Relaxed structures: Ga8Se5S3

Biaxial strain was applied to Ga8Se5S3 in the (0001) plane. Positive strain is tensile. The atoms and the rest of the lattice relaxed, so that the only stress is the imposed one.

Ga8Se5S3 (P3m1), -1.5% biaxial strain in the (0001) plane, relaxed in PBE+D3(BJ):
{"group": "P3m1", "cell": {"a": 3.65, "c": 31.655}, "sites": [["Ga", "1a", 0, 0, 0.209], ["Ga", "1a", 0, 0, 0.2859], ["Ga", "1a", 0, 0, 0.7125], ["Ga", "1a", 0, 0, 0.7899], ["Ga", "1b", "1/3", "2/3", 0.0384], ["Ga", "1b", "1/3", "2/3", 0.4643], ["Ga", "1b", "1/3", "2/3", 0.5413], ["Ga", "1b", "1/3", "2/3", 0.9612], ["S", "1a", 0, 0, 0.0719], ["S", "1c", "2/3", "1/3", 0.6791], ["S", "1c", "2/3", "1/3", 0.8234], ["Se", "1a", 0, 0, 0.4254], ["Se", "1a", 0, 0, 0.5802], ["Se", "1a", 0, 0, 0.9223], ["Se", "1c", "2/3", "1/3", 0.1701], ["Se", "1c", "2/3", "1/3", 0.3249]]}

Ga8Se5S3 (P3m1), -3% biaxial strain in the (0001) plane, relaxed in PBE+D3(BJ):
{"group": "P3m1", "cell": {"a": 3.595, "c": 31.923}, "sites": [["Ga", "1a", 0, 0, 0.2093], ["Ga", "1a", 0, 0, 0.2855], ["Ga", "1a", 0, 0, 0.713], ["Ga", "1a", 0, 0, 0.7896], ["Ga", "1b", "1/3", "2/3", 0.038], ["Ga", "1b", "1/3", "2/3", 0.4647], ["Ga", "1b", "1/3", "2/3", 0.5409], ["Ga", "1b", "1/3", "2/3", 0.9616], ["S", "1a", 0, 0, 0.0721], ["S", "1c", "2/3", "1/3", 0.6789], ["S", "1c", "2/3", "1/3", 0.8237], ["Se", "1a", 0, 0, 0.4253], ["Se", "1a", 0, 0, 0.5803], ["Se", "1a", 0, 0, 0.9222], ["Se", "1c", "2/3", "1/3", 0.1699], ["Se", "1c", "2/3", "1/3", 0.325]]}

Ga8Se5S3 (P3m1), -4.5% biaxial strain in the (0001) plane, relaxed in PBE+D3(BJ):
{"group": "P3m1", "cell": {"a": 3.539, "c": 32.177}, "sites": [["Ga", "1a", 0, 0, 0.2097], ["Ga", "1a", 0, 0, 0.2853], ["Ga", "1a", 0, 0, 0.7132], ["Ga", "1a", 0, 0, 0.7892], ["Ga", "1b", "1/3", "2/3", 0.0377], ["Ga", "1b", "1/3", "2/3", 0.465], ["Ga", "1b", "1/3", "2/3", 0.5406], ["Ga", "1b", "1/3", "2/3", 0.9619], ["S", "1a", 0, 0, 0.0723], ["S", "1c", "2/3", "1/3", 0.6787], ["S", "1c", "2/3", "1/3", 0.8238], ["Se", "1a", 0, 0, 0.4251], ["Se", "1a", 0, 0, 0.5805], ["Se", "1a", 0, 0, 0.922], ["Se", "1c", "2/3", "1/3", 0.1698], ["Se", "1c", "2/3", "1/3", 0.3253]]}

Ga8Se5S3 (P3m1), -4.5% biaxial strain in the (0001) plane, other dimensions held, relaxed in PBE+D3(BJ):
{"group": "P3m1", "cell": {"a": 3.539, "c": 31.374}, "sites": [["Ga", "1a", 0, 0, 0.2088], ["Ga", "1a", 0, 0, 0.2859], ["Ga", "1a", 0, 0, 0.7125], ["Ga", "1a", 0, 0, 0.79], ["Ga", "1b", "1/3", "2/3", 0.0385], ["Ga", "1b", "1/3", "2/3", 0.4642], ["Ga", "1b", "1/3", "2/3", 0.5414], ["Ga", "1b", "1/3", "2/3", 0.9612], ["S", "1a", 0, 0, 0.0738], ["S", "1c", "2/3", "1/3", 0.6773], ["S", "1c", "2/3", "1/3", 0.8253], ["Se", "1a", 0, 0, 0.4236], ["Se", "1a", 0, 0, 0.5821], ["Se", "1a", 0, 0, 0.9205], ["Se", "1c", "2/3", "1/3", 0.1681], ["Se", "1c", "2/3", "1/3", 0.3267]]}
